Tetragonal BiInN2 from first principles

This crystal was built from ScInN2 (P4/mmm; itself made from ScN by substitution) by replacing Sc by Bi.

VASP relaxed the cell in PBE, with PBE PAW potentials (N, In_d, Bi_d), a 520 eV cutoff, Gaussian smearing of 0.1 eV. A copy was also relaxed with the machine-learned potential PET-MAD-S 1.6.

Computing times, on virtual CPUs of a shared server
Method | k-points | One run
PBE (VASP) | 11×11×8 | 71 s on 1 CPU
LAK (VASP) | 11×11×8 | 3.3 min on 2 CPUs
PET-MAD-S 1.6 | n/a | under 1 s on 1 CPU
One run is the wall time to compute the 4-atom cell from scratch, at fixed geometry with those k-points, plus any analysis of its bands, orbitals and charges, which differs between methods.

A machine-learned potential finds that this structure, once disturbed, distorts and gains at least 131 meV per atom. The density of states is a broadened average over interpolated bands, and can be 20% or more from the value at the Fermi level itself. The Fermi velocity is from interpolated bands, which at times puts it 10 to 20% too low.

Property | PBE | PET-MAD-S 1.6
Formation energy (eV/atom) | 0.623 | 0.505
Volume per atom (Å³) | 15.30 | 14.72
Bulk modulus (GPa) | 132 | 151
Density of states at E_F (states/eV per atom) | 0.20 | n/a
Shear modulus (GPa) | 71 | 84
Debye temperature from elasticity (K) | 365 | 393
Highest phonon at Γ (cm⁻¹) | 267 | 233
Mean Fermi velocity (10⁵ m/s) | 6.8 | n/a

It has no band gap in PBE.

At 0 K, PBE finds it unstable, with imaginary vibration at the zone centre (down to 88i cm⁻¹), though local-orbital PBEsol in the program CP2K finds no imaginary vibration at the zone centre. In PBE it is unstable against its elements.

The crystal is tetragonal (P4/mmm). Its primitive cell in JSON:
{"lattice_angstrom": [[3.5173, 0.0, 0.0], [0.0, 3.5173, 0.0], [0.0, 0.0, 4.9482]], "species": ["N", "N", "Bi", "In"], "fractional": [[0.0, 0.0, 0.5], [0.5, 0.5, 0.0], [0.0, 0.0, 0.0], [0.5, 0.5, 0.5]]}